ScGa2AlO6 (R3)

This crystal was derived from ScIn2AlO6 (R3; itself made from In2O3 by substitution) by replacing In by Ga.

The geometry is from PBE (our DFT code, 420 eV cutoff) under symmetry constraints. Single-point runs followed with the hybrid HSE03 (VASP). Values from the machine-learned potential SevenNet-l3i5 follow a separate relaxation.

Computing times, on virtual CPUs of a shared Intel Xeon (Granite Rapids) server
Method | k-points | One run
PBE (our DFT code) | 6×6×6 | 59 s on 1 CPU
r2SCAN (our DFT code) | 6×6×6 | 51 s on 1 CPU
HSE03 (VASP) | 3×3×3 | not given
SevenNet-l3i5 | n/a | 1.1 s on 1 CPU
One run is the wall time to compute the 10-atom cell from scratch, at fixed geometry with those k-points, plus any analysis of its bands, orbitals and charges, which differs between methods.

data_ScGa2AlO6
_symmetry_space_group_name_H-M 'R3'
_symmetry_Int_Tables_number 146
_cell_length_a 5.066
_cell_length_b 5.066
_cell_length_c 13.699
_cell_angle_alpha 90
_cell_angle_beta 90
_cell_angle_gamma 120
loop_
_atom_site_label
_atom_site_fract_x
_atom_site_fract_y
_atom_site_fract_z
O1 0.3053 0.2984 0.2544
O2 0.3812 0.0147 0.0819
Al1 0 0 0.3495
Sc1 0 0 0.1373
Ga1 0 0 0.6472
Ga2 0 0 0.8572

Sc has 6 O at 2.04 to 2.22 Å; Al has 6 O at 1.88 to 2.01 Å; Ga has 6 O at 1.96 to 2.14 Å.

Property | Method and value
Band gap (eV) | PBE gives 3.73, HSE03 gives 5.20
Formation energy (eV/atom) | PBE gives −2.490, SevenNet-l3i5 gives −2.517
Volume per atom (Å³) | PBE gives 10.15, SevenNet-l3i5 gives 10.14
Bulk modulus (GPa) | PBE gives 191, SevenNet-l3i5 gives 191
Harmonic-mean electron mass (m_e) | PBE gives 0.353
Shear modulus (GPa) | PBE gives 88, SevenNet-l3i5 gives 85

In PBE the gap is indirect; the valence edge is mainly O p; the conduction edge is mainly Ga s and O s.

At 0 K, PBE finds no imaginary vibration at the zone centre.